Relaxed structures: RhSn

Hydrostatic pressure was applied to RhSn. The atoms and the lattice relaxed at each pressure.

RhSn (P213), relaxed in r2SCAN (VASP):
{"group": "P2_13", "cell": {"a": 5.16}, "sites": [["Rh", "4a", 0.1051, 0.1051, 0.1051], ["Sn", "4a", 0.0901, 0.5901, 0.9099]]}

RhSn (P213), relaxed in BEEF-vdW (VASP):
{"group": "P2_13", "cell": {"a": 5.228}, "sites": [["Rh", "4a", 0.1061, 0.1061, 0.1061], ["Sn", "4a", 0.0901, 0.5901, 0.9099]]}

RhSn (P213), at 1.5 GPa, relaxed in r2SCAN (VASP):
{"group": "P2_13", "cell": {"a": 5.144}, "sites": [["Rh", "4a", 0.1044, 0.1044, 0.1044], ["Sn", "4a", 0.0903, 0.5903, 0.9097]]}

RhSn (P213), at 1.5 GPa, relaxed in PBEsol (VASP):
{"group": "P2_13", "cell": {"a": 5.116}, "sites": [["Rh", "4a", 0.1041, 0.1041, 0.1041], ["Sn", "4a", 0.0906, 0.5906, 0.9094]]}

RhSn (P213), at 1.5 GPa, relaxed in BEEF-vdW (VASP):
{"group": "P2_13", "cell": {"a": 5.209}, "sites": [["Rh", "4a", 0.1054, 0.1054, 0.1054], ["Sn", "4a", 0.0904, 0.5904, 0.9096]]}

RhSn (P213), at 3 GPa, relaxed in r2SCAN (VASP):
{"group": "P2_13", "cell": {"a": 5.13}, "sites": [["Rh", "4a", 0.104, 0.104, 0.104], ["Sn", "4a", 0.0904, 0.5904, 0.9096]]}

RhSn (P213), at 3 GPa, relaxed in PBEsol (VASP):
{"group": "P2_13", "cell": {"a": 5.101}, "sites": [["Rh", "4a", 0.1038, 0.1038, 0.1038], ["Sn", "4a", 0.0908, 0.5908, 0.9092]]}

RhSn (P213), at 3 GPa, relaxed in BEEF-vdW (VASP):
{"group": "P2_13", "cell": {"a": 5.191}, "sites": [["Rh", "4a", 0.1048, 0.1048, 0.1048], ["Sn", "4a", 0.0906, 0.5906, 0.9094]]}

RhSn (P213), at 4.5 GPa, relaxed in r2SCAN (VASP):
{"group": "P2_13", "cell": {"a": 5.116}, "sites": [["Rh", "4a", 0.1036, 0.1036, 0.1036], ["Sn", "4a", 0.0906, 0.5906, 0.9094]]}

RhSn (P213), at 4.5 GPa, relaxed in PBEsol (VASP):
{"group": "P2_13", "cell": {"a": 5.088}, "sites": [["Rh", "4a", 0.1034, 0.1034, 0.1034], ["Sn", "4a", 0.0909, 0.5909, 0.9091]]}

RhSn (P213), at 4.5 GPa, relaxed in BEEF-vdW (VASP):
{"group": "P2_13", "cell": {"a": 5.174}, "sites": [["Rh", "4a", 0.1043, 0.1043, 0.1043], ["Sn", "4a", 0.0908, 0.5908, 0.9092]]}
